Computed properties of NiFeTiO5 (Amm2)

This crystal was built from MnFeTiO5 (Amm2; itself made from Fe2TiO5 by substitution) by replacing Mn by Ni.

The geometry is from PBEsol (420 eV cutoff) under symmetry constraints. Single-point runs followed with r2SCAN. Values from the machine-learned potential PET-OMat-S follow a separate relaxation.

Computing times, on virtual CPUs of a shared Intel Xeon (Granite Rapids) server
Method | k-points | One run
PBEsol | 3×10×10 | 92 s on 16 CPUs
r2SCAN | 3×10×10 | 3.2 min on 6 CPUs
HSE06 | 2×5×5 | 34 min on 4 CPUs
PET-OMat-S | n/a | under 1 s on 1 CPU
One run is the wall time to compute the 16-atom cell from scratch, at fixed geometry with those k-points, plus any analysis of its bands, orbitals and charges, which differs between methods.

The density of states is a broadened average over interpolated bands, and can be 20% or more from the value at the Fermi level itself. Bulk NiFeTiO5 was computed with one antiparallel order, which can lower its symmetry. At its relaxed geometry under PBEsol, the parallel order ends about 55 meV per magnetic atom higher, and no other order was tried.

Property | Method and value
Formation energy (eV/atom) | PBEsol gives −1.761
Volume per atom (Å³) | PBEsol gives 10.25, PET-OMat-S gives 11.45
Bulk modulus (GPa) | PET-OMat-S gives 148
Density of states within 0.4 eV of E_F (states/eV per atom) | PBEsol gives 0.52, r2SCAN gives 0.30

It has no band gap in PBEsol, and the states at the Fermi level are mainly Fe d.

At 0 K, PET-OMat-S finds it unstable, with imaginary vibration in a supercell of 64 atoms (down to 120i cm⁻¹).

{"space_group": "Amm2 (No. 38)", "abc_angstrom": [9.472, 3.673, 9.428], "angles": [90, 90, 90], "sites": [["O", "4c", 0.1816, 0, 0.6773], ["O", "4c", 0.3082, 0, 0.3114], ["O", "4c", 0.1292, 0, 0.9555], ["O", "4c", 0.3674, 0, 0.0536], ["O", "2a", 0, 0, 0.2349], ["O", "2b", 0.5, 0, 0.766], ["Ti", "2a", 0, 0, 0.8122], ["Ti", "2b", 0.5, 0, 0.1976], ["Ni", "4c", 0.3069, 0, 0.8576], ["Fe", "4c", 0.1942, 0, 0.1392]]}